Relaxed structures: PbTiO3

In PbTiO3, every Ti atom was replaced by Zr, Sn or Hf. Each began in the structure of PbTiO3, and the atoms and the lattice relaxed within its symmetry.

PbTiO3 (P4mm), relaxed in rev-vdW-DF2 (VASP):
{"group": "P4mm", "cell": {"a": 3.901, "c": 4.208}, "sites": [["O", "1b", 0.5, 0.5, 0.0024], ["O", "2c", 0, 0.5, 0.4982], ["Pb", "1a", 0, 0, 0.1134], ["Ti", "1b", 0.5, 0.5, 0.578]]}

PbZrO3 (P4mm), unstable to distortion according to a learned potential, relaxed in rev-vdW-DF2 (VASP):
{"group": "P4mm", "cell": {"a": 4.145, "c": 4.266}, "sites": [["O", "1b", 0.5, 0.5, 0.0265], ["O", "2c", 0, 0.5, 0.4877], ["Pb", "1a", 0, 0, 0.1277], ["Zr", "1b", 0.5, 0.5, 0.5606]]}

PbSnO3 (P4mm), unstable to distortion according to a learned potential, relaxed in rev-vdW-DF2 (VASP):
{"group": "P4mm", "cell": {"a": 4.103, "c": 4.155}, "sites": [["O", "1b", 0.5, 0.5, 0.0385], ["O", "2c", 0, 0.5, 0.4938], ["Pb", "1a", 0, 0, 0.1114], ["Sn", "1b", 0.5, 0.5, 0.5527]]}

PbHfO3 (P4mm), unstable to distortion according to a learned potential, relaxed in rev-vdW-DF2 (VASP):
{"group": "P4mm", "cell": {"a": 4.123, "c": 4.188}, "sites": [["Hf", "1b", 0.5, 0.5, 0.5525], ["O", "1b", 0.5, 0.5, 0.0292], ["O", "2c", 0, 0.5, 0.4962], ["Pb", "1a", 0, 0, 0.1162]]}

PbZrO3 (P4mm), held on the lattice of PbTiO3, relaxed in rev-vdW-DF2 (VASP):
{"group": "P4mm", "cell": {"a": 3.901, "c": 4.208}, "sites": [["O", "1b", 0.5, 0.5, 0.0461], ["O", "2c", 0, 0.5, 0.4775], ["Pb", "1a", 0, 0, 0.1059], ["Zr", "1b", 0.5, 0.5, 0.5832]]}
